Monoclinic Na3CoNi4O8 from first principles

The starting structure is that of Li3CoNi4O8 (C2/m), with Li replaced by Na.

Method
VASP relaxed the atoms and the lattice in PBE+U, with PBE PAW potentials (O, Na_pv, Co, Ni_pv), a 520 eV cutoff, Gaussian smearing of 0.05 eV, U = 3.32 eV on Co d, U = 6.2 eV on Ni d and 5×5×5 k-points along the computed cell's own vectors. r2SCAN was run once at that geometry, with no U, from the same starting spins. The spins are collinear and spin–orbit coupling is left out, so no moment has an orbital part. An atom's moment is the part within a sphere round it, so the atoms' moments needn't add up to the cell's. In a test, such moments on V to Ni lay typically 0.2 to 0.4 μB from measured ordered moments. In a test, a search of spin orders like the one below ended with antiparallel spins for three in four known antiferromagnets, and with parallel ones for seven in eight ferromagnets.

Computing times, on virtual CPUs of a shared Intel Xeon server
Method | k-points | Work | Runs | Total CPU time
PBE+U (VASP) | 5×5×5 | 1 cell of 16 atoms, relaxed | 26 | 15 h
r2SCAN (VASP) | 5×5×5 | 1 cell of 16 atoms, fixed geometry | 1 | 59 min
A total includes any relaxation, mostly from another method's geometry, and further runs for band edges, spin states, other properties or references, whose cells and meshes can differ.

In a metal, r2SCAN tends to overstate moments. The PBE+U formation energy is against the pure elements, each relaxed by the same method but with no U on Co or Ni. It includes the fitted corrections of Wang et al. (2021) that the Materials Project uses: −0.687 eV for each O, −1.638 eV for each Co and −2.541 eV for each Ni. In a test on known compounds, such values lay typically 0.05 eV per atom from measured enthalpies, and over 0.18 in one case of ten. It doesn't show whether the crystal is stable against other compounds.

Results
Net spin moment of the 16-atom cell: PBE+U gives 2.00 μB, r2SCAN gives 2.00 μB
Formation energy: PBE+U gives −1.369 eV/atom
Volume: PBE+U gives 9.86 Å³ per atom

In PBE+U the state given has antiparallel spins that don't cancel, and no gap or one of under 0.1 eV. Its spins started with sizes of 0.6 μB on Co and 1 μB on Ni. The crystal was first relaxed from a start with parallel spins, and two other patterns of signs were then tried at that geometry. The lower lay 44 meV per atom of Co or Ni below the first state, so it was relaxed in its turn and is the one given. The first had parallel spins, with a net moment of 8.00 μB for this cell. An order that wasn't tried may lie lower. The same was done from high starting moments on Co and Ni, which ended 34 meV per atom higher, with up to 2.3 μB on Co or Ni. The relaxation kept the symmetry of the atoms and their starting spins. Any distortions of under 0.02 Å were then averaged out. r2SCAN reached another spin state than PBE+U did.

Structure
The crystal is monoclinic (C2/m). Its 16-atom cell in JSON:
{"lattice_angstrom": [[5.1962, -2.9974, 0.0218], [5.1962, 2.9974, 0.0218], [-3.3848, 0.0, 5.0486]], "species": ["O", "O", "O", "O", "O", "O", "O", "O", "Na", "Na", "Na", "Co", "Ni", "Ni", "Ni", "Ni"], "fractional": [[0.7357, 0.2815, 0.7822], [0.2643, 0.7185, 0.2178], [0.7181, 0.7181, 0.1945], [0.2819, 0.2819, 0.8055], [0.7518, 0.7518, 0.7881], [0.2482, 0.2482, 0.2119], [0.2815, 0.7357, 0.7822], [0.7185, 0.2643, 0.2178], [0.0, 0.5, 0.5], [0.0, 0.0, 0.5], [0.5, 0.0, 0.5], [0.5, 0.5, 0.0], [0.5, 0.0, 0.0], [0.0, 0.0, 0.0], [0.5, 0.5, 0.5], [0.0, 0.5, 0.0]]}

Spin moments in μB, in the same order of atoms:
PBE+U: 0.04 0.04 −0.05 −0.05 −0.13 −0.13 0.04 0.04 0.00 0.00 0.00 −0.91 1.57 1.75 −1.75 1.57
r2SCAN: 0.06 0.06 −0.01 −0.01 −0.07 −0.07 0.06 0.06 0.00 0.00 0.00 −0.38 1.14 1.58 −1.60 1.14